Relaxed structures: SiS2

In SiS2, a fraction x of the S atoms was replaced by Te. Every composition used one cell of 6 atoms with 4 of these sites, and the atoms and the lattice relaxed.

SiTe2 (I-42d), relaxed in PBE (GPAW):
{"group": "I-42d", "cell": {"a": 6.501, "c": 9.986}, "sites": [["Si", "4a", 0, 0, 0], ["Te", "8d", 0.2321, 0.75, 0.125]]}
